TlFeO2F2 (P-1)

The starting structure is that of LiVO2F2 (P21/m), with V replaced by Fe, and Li replaced by Tl.

VASP relaxed the atoms and the lattice in PBE+U, with PBE PAW potentials (O, F, Fe_pv, Tl_d), a 520 eV cutoff, Gaussian smearing of 0.05 eV, U = 5.3 eV on Fe d and 4×4×4 k-points along the computed cell's own vectors. The spins are collinear and spin–orbit coupling is left out, so no moment has an orbital part. An atom's moment is the part within a sphere round it, so the atoms' moments needn't add up to the cell's. In a test, such moments on V to Ni lay typically 0.2 to 0.4 μB from measured ordered moments. In a test, a search of spin orders like the one below ended with antiparallel spins for three in four known antiferromagnets, and with parallel ones for seven in eight ferromagnets.

Computing times, on virtual CPUs of a shared server
Method | k-points | Work | Runs | Total CPU time
PBE+U (VASP) | 4×4×4 | 1 cell of 24 atoms, relaxed | 24 | 12 h
A total includes any relaxation, mostly from another method's geometry, and further runs for band edges, spin states, other properties or references, whose cells and meshes can differ.

The atoms moved far, or the cell changed much in shape, as it relaxed. So its bonds may not be those of the starting structure. The relaxed crystal lies within 0.1 Å of the higher symmetry P21/m. In a test of crystals so near a higher symmetry, about one in twenty had stopped over 1 meV per atom short of its minimum. The PBE+U formation energy is against the pure elements, each relaxed by the same method but with no U on Fe. It includes the fitted corrections of Wang et al. (2021) that the Materials Project uses: −0.687 eV for each O, −0.462 eV for each F and −2.256 eV for each Fe. In a test on known compounds, such values lay typically 0.05 eV per atom from measured enthalpies, and over 0.18 in one case of ten. It doesn't show whether the crystal is stable against other compounds.

The crystal is triclinic (P-1). Its 24-atom cell in fractional coordinates:
a, b, c = 6.71, 7.207, 7.229 Å; α, β, γ = 64.69°, 100.45°, 100.19°
O 0.8746 0.8218 0.0722
O 0.623 0.4479 0.1989
O 0.377 0.5521 0.8011
O 0.1254 0.1782 0.9278
O 0.8746 0.3218 0.5722
O 0.623 0.9479 0.6989
O 0.377 0.0521 0.3011
O 0.1254 0.6782 0.4278
F 0.3227 0.7856 0.0388
F 0.986 0.5507 0.8007
F 0.014 0.4493 0.1993
F 0.6773 0.2144 0.9612
F 0.3227 0.2856 0.5388
F 0.986 0.0507 0.3007
F 0.014 0.9493 0.6993
F 0.6773 0.7144 0.4612
Fe 0.828 0.5962 0.346
Fe 0.172 0.4038 0.654
Fe 0.828 0.0962 0.846
Fe 0.172 0.9038 0.154
Tl 0.2823 0.3812 0.1287
Tl 0.7177 0.6188 0.8713
Tl 0.2823 0.8812 0.6287
Tl 0.7177 0.1188 0.3713

Spin moments in μB, in the same order of atoms:
PBE+U: −0.09 0.05 0.05 −0.09 0.09 −0.05 −0.05 0.09 −0.09 0.01 0.01 −0.09 0.09 −0.01 −0.01 0.09 4.28 4.28 −4.28 −4.28 0.01 0.01 −0.01 −0.01

Property | Method and value
Net spin moment of the 24-atom cell | PBE+U gives 0.00 μB
Formation energy | PBE+U gives −1.787 eV/atom
Volume | PBE+U gives 12.87 Å³ per atom

In PBE+U the state given has antiparallel spins that cancel, and a gap at the computed k-points. Its spins started with sizes of 5 μB on Fe. The cell was doubled to hold this order. The crystal was first relaxed from a start with parallel spins, and two other patterns of signs were then tried at that geometry. The lower lay 84 meV per atom of Fe below the first state, so it was relaxed in its turn and is the one given. The first had parallel spins, with a net moment of 20.00 μB for this cell. An order that wasn't tried may lie lower. The relaxation kept the symmetry of the atoms and their starting spins. Any distortions of under 0.02 Å were then averaged out. The crystal started in the space group P21/m and ended in P-1. That change may belong to this one state at 0 K, and need not be seen in a sample.